Relaxed structures: Ba2LaAg5S6

Biaxial strain was applied to Ba2LaAg5S6 in the (001) plane. Positive strain is tensile. The atoms and the rest of the lattice relaxed, so that the only stress is the imposed one.

Ba2LaAg5S6 (C2/m), relaxed in PBEsol (VASP):
{"group": "C2/m", "cell": {"a": 13.778, "b": 4.225, "c": 11.03, "beta": 93.88}, "sites": [["Ag", "2a", 0, 0, 0], ["Ag", "4i", 0.0221, 0, 0.2567], ["Ag", "4i", 0.1426, 0.5, 0.9653], ["Ba", "4i", 0.2488, 0, 0.7117], ["La", "2d", 0, 0.5, 0.5], ["S", "4i", 0.082, 0.5, 0.7453], ["S", "4i", 0.1339, 0, 0.4484], ["S", "4i", 0.1594, 0, 0.0974]]}

Ba2LaAg5S6 (C2/m), -2.4% biaxial strain in the (001) plane, relaxed in PBEsol (VASP):
{"group": "C2/m", "cell": {"a": 13.447, "b": 4.123, "c": 11.252, "beta": 94.04}, "sites": [["Ag", "2a", 0, 0, 0], ["Ag", "4i", 0.026, 0, 0.2566], ["Ag", "4i", 0.1444, 0.5, 0.9607], ["Ba", "4i", 0.2494, 0, 0.7107], ["La", "2d", 0, 0.5, 0.5], ["S", "4i", 0.0808, 0.5, 0.7441], ["S", "4i", 0.137, 0, 0.449], ["S", "4i", 0.1607, 0, 0.0994]]}

Ba2LaAg5S6 (C2/m), -1.2% biaxial strain in the (001) plane, relaxed in PBEsol (VASP):
{"group": "C2/m", "cell": {"a": 13.612, "b": 4.174, "c": 11.138, "beta": 93.96}, "sites": [["Ag", "2a", 0, 0, 0], ["Ag", "4i", 0.024, 0, 0.2566], ["Ag", "4i", 0.1436, 0.5, 0.963], ["Ba", "4i", 0.2492, 0, 0.7112], ["La", "2d", 0, 0.5, 0.5], ["S", "4i", 0.0814, 0.5, 0.7448], ["S", "4i", 0.1354, 0, 0.4487], ["S", "4i", 0.1601, 0, 0.0985]]}

Ba2LaAg5S6 (C2/m), +1.2% biaxial strain in the (001) plane, relaxed in PBEsol (VASP):
{"group": "C2/m", "cell": {"a": 13.944, "b": 4.275, "c": 10.931, "beta": 93.8}, "sites": [["Ag", "2a", 0, 0, 0], ["Ag", "4i", 0.0203, 0, 0.2571], ["Ag", "4i", 0.1413, 0.5, 0.9676], ["Ba", "4i", 0.2485, 0, 0.7122], ["La", "2d", 0, 0.5, 0.5], ["S", "4i", 0.0825, 0.5, 0.7457], ["S", "4i", 0.1324, 0, 0.4481], ["S", "4i", 0.1586, 0, 0.0963]]}

Ba2LaAg5S6 (C2/m), +2.4% biaxial strain in the (001) plane, relaxed in PBEsol (VASP):
{"group": "C2/m", "cell": {"a": 14.109, "b": 4.326, "c": 10.836, "beta": 93.68}, "sites": [["Ag", "2a", 0, 0, 0], ["Ag", "4i", 0.0188, 0, 0.2575], ["Ag", "4i", 0.1395, 0.5, 0.9699], ["Ba", "4i", 0.2478, 0, 0.7129], ["La", "2d", 0, 0.5, 0.5], ["S", "4i", 0.0828, 0.5, 0.7461], ["S", "4i", 0.131, 0, 0.4479], ["S", "4i", 0.1578, 0, 0.0949]]}

Ba2LaAg5S6 (C2/m), +2.4% biaxial strain in the (001) plane, other dimensions held, relaxed in PBEsol (VASP):
{"group": "C2/m", "cell": {"a": 14.109, "b": 4.326, "c": 11.031, "beta": 93.97}, "sites": [["Ag", "2a", 0, 0, 0], ["Ag", "4i", 0.0187, 0, 0.2564], ["Ag", "4i", 0.1397, 0.5, 0.9678], ["Ba", "4i", 0.2488, 0, 0.7123], ["La", "2d", 0, 0.5, 0.5], ["S", "4i", 0.0835, 0.5, 0.745], ["S", "4i", 0.1303, 0, 0.4469], ["S", "4i", 0.1572, 0, 0.0951]]}
